Relaxed structures: TaRuCo

A uniaxial stress strained TaRuCo along [0001]. Positive strain is tensile. The atoms and the rest of the lattice relaxed, so that the only stress is the imposed one.

TaRuCo (P63/mmc), -3% uniaxial strain along [0001], relaxed in r2SCAN (our DFT code):
{"group": "P6_3/mmc", "cell": {"a": 4.256, "c": 5.125}, "sites": [["Co", "2d", "1/3", "2/3", 0.75], ["Ru", "2a", 0, 0, 0], ["Ta", "2c", "1/3", "2/3", 0.25]]}

TaRuCo (P63/mmc), -3% uniaxial strain along [0001], relaxed in PBEsol (our DFT code):
{"group": "P6_3/mmc", "cell": {"a": 4.242, "c": 5.097}, "sites": [["Co", "2d", "1/3", "2/3", 0.75], ["Ru", "2a", 0, 0, 0], ["Ta", "2c", "1/3", "2/3", 0.25]]}

TaRuCo (P63/mmc), -3% uniaxial strain along [0001], relaxed in LDA (VASP):
{"group": "P6_3/mmc", "cell": {"a": 4.216, "c": 5.065}, "sites": [["Co", "2d", "1/3", "2/3", 0.75], ["Ru", "2a", 0, 0, 0], ["Ta", "2c", "1/3", "2/3", 0.25]]}

TaRuCo (P63/mmc), -3% uniaxial strain along [0001], relaxed in HSE06 (our DFT code):
{"group": "P6_3/mmc", "cell": {"a": 4.225, "c": 5.126}, "sites": [["Co", "2d", "1/3", "2/3", 0.75], ["Ru", "2a", 0, 0, 0], ["Ta", "2c", "1/3", "2/3", 0.25]]}

TaRuCo (P63/mmc), -1.5% uniaxial strain along [0001], relaxed in r2SCAN (our DFT code):
{"group": "P6_3/mmc", "cell": {"a": 4.239, "c": 5.204}, "sites": [["Co", "2d", "1/3", "2/3", 0.75], ["Ru", "2a", 0, 0, 0], ["Ta", "2c", "1/3", "2/3", 0.25]]}

TaRuCo (P63/mmc), -1.5% uniaxial strain along [0001], relaxed in PBEsol (our DFT code):
{"group": "P6_3/mmc", "cell": {"a": 4.226, "c": 5.176}, "sites": [["Co", "2d", "1/3", "2/3", 0.75], ["Ru", "2a", 0, 0, 0], ["Ta", "2c", "1/3", "2/3", 0.25]]}

TaRuCo (P63/mmc), -1.5% uniaxial strain along [0001], relaxed in LDA (VASP):
{"group": "P6_3/mmc", "cell": {"a": 4.199, "c": 5.144}, "sites": [["Co", "2d", "1/3", "2/3", 0.75], ["Ru", "2a", 0, 0, 0], ["Ta", "2c", "1/3", "2/3", 0.25]]}

TaRuCo (P63/mmc), -1.5% uniaxial strain along [0001], relaxed in HSE06 (our DFT code):
{"group": "P6_3/mmc", "cell": {"a": 4.211, "c": 5.205}, "sites": [["Co", "2d", "1/3", "2/3", 0.75], ["Ru", "2a", 0, 0, 0], ["Ta", "2c", "1/3", "2/3", 0.25]]}

TaRuCo (P63/mmc), +1.5% uniaxial strain along [0001], relaxed in r2SCAN (our DFT code):
{"group": "P6_3/mmc", "cell": {"a": 4.208, "c": 5.363}, "sites": [["Co", "2d", "1/3", "2/3", 0.75], ["Ru", "2a", 0, 0, 0], ["Ta", "2c", "1/3", "2/3", 0.25]]}

TaRuCo (P63/mmc), +1.5% uniaxial strain along [0001], relaxed in PBEsol (our DFT code):
{"group": "P6_3/mmc", "cell": {"a": 4.195, "c": 5.333}, "sites": [["Co", "2d", "1/3", "2/3", 0.75], ["Ru", "2a", 0, 0, 0], ["Ta", "2c", "1/3", "2/3", 0.25]]}

TaRuCo (P63/mmc), +1.5% uniaxial strain along [0001], relaxed in LDA (VASP):
{"group": "P6_3/mmc", "cell": {"a": 4.167, "c": 5.3}, "sites": [["Co", "2d", "1/3", "2/3", 0.75], ["Ru", "2a", 0, 0, 0], ["Ta", "2c", "1/3", "2/3", 0.25]]}

TaRuCo (P63/mmc), +1.5% uniaxial strain along [0001], relaxed in HSE06 (our DFT code):
{"group": "P6_3/mmc", "cell": {"a": 4.183, "c": 5.364}, "sites": [["Co", "2d", "1/3", "2/3", 0.75], ["Ru", "2a", 0, 0, 0], ["Ta", "2c", "1/3", "2/3", 0.25]]}

TaRuCo (P63/mmc), +3% uniaxial strain along [0001], relaxed in r2SCAN (our DFT code):
{"group": "P6_3/mmc", "cell": {"a": 4.194, "c": 5.442}, "sites": [["Co", "2d", "1/3", "2/3", 0.75], ["Ru", "2a", 0, 0, 0], ["Ta", "2c", "1/3", "2/3", 0.25]]}

TaRuCo (P63/mmc), +3% uniaxial strain along [0001], relaxed in PBEsol (our DFT code):
{"group": "P6_3/mmc", "cell": {"a": 4.18, "c": 5.412}, "sites": [["Co", "2d", "1/3", "2/3", 0.75], ["Ru", "2a", 0, 0, 0], ["Ta", "2c", "1/3", "2/3", 0.25]]}

TaRuCo (P63/mmc), +3% uniaxial strain along [0001], relaxed in LDA (VASP):
{"group": "P6_3/mmc", "cell": {"a": 4.152, "c": 5.379}, "sites": [["Co", "2d", "1/3", "2/3", 0.75], ["Ru", "2a", 0, 0, 0], ["Ta", "2c", "1/3", "2/3", 0.25]]}

TaRuCo (P63/mmc), +3% uniaxial strain along [0001], relaxed in HSE06 (our DFT code):
{"group": "P6_3/mmc", "cell": {"a": 4.17, "c": 5.443}, "sites": [["Co", "2d", "1/3", "2/3", 0.75], ["Ru", "2a", 0, 0, 0], ["Ta", "2c", "1/3", "2/3", 0.25]]}

TaRuCo (P63/mmc), +3% uniaxial strain along [0001], other dimensions held, relaxed in r2SCAN (our DFT code):
{"group": "P6_3/mmc", "cell": {"a": 4.223, "c": 5.442}, "sites": [["Co", "2d", "1/3", "2/3", 0.75], ["Ru", "2a", 0, 0, 0], ["Ta", "2c", "1/3", "2/3", 0.25]]}

TaRuCo (P63/mmc), +3% uniaxial strain along [0001], other dimensions held, relaxed in PBEsol (our DFT code):
{"group": "P6_3/mmc", "cell": {"a": 4.21, "c": 5.412}, "sites": [["Co", "2d", "1/3", "2/3", 0.75], ["Ru", "2a", 0, 0, 0], ["Ta", "2c", "1/3", "2/3", 0.25]]}

TaRuCo (P63/mmc), +3% uniaxial strain along [0001], other dimensions held, relaxed in LDA (VASP):
{"group": "P6_3/mmc", "cell": {"a": 4.183, "c": 5.379}, "sites": [["Co", "2d", "1/3", "2/3", 0.75], ["Ru", "2a", 0, 0, 0], ["Ta", "2c", "1/3", "2/3", 0.25]]}

TaRuCo (P63/mmc), +3% uniaxial strain along [0001], other dimensions held, relaxed in HSE06 (our DFT code):
{"group": "P6_3/mmc", "cell": {"a": 4.197, "c": 5.443}, "sites": [["Co", "2d", "1/3", "2/3", 0.75], ["Ru", "2a", 0, 0, 0], ["Ta", "2c", "1/3", "2/3", 0.25]]}
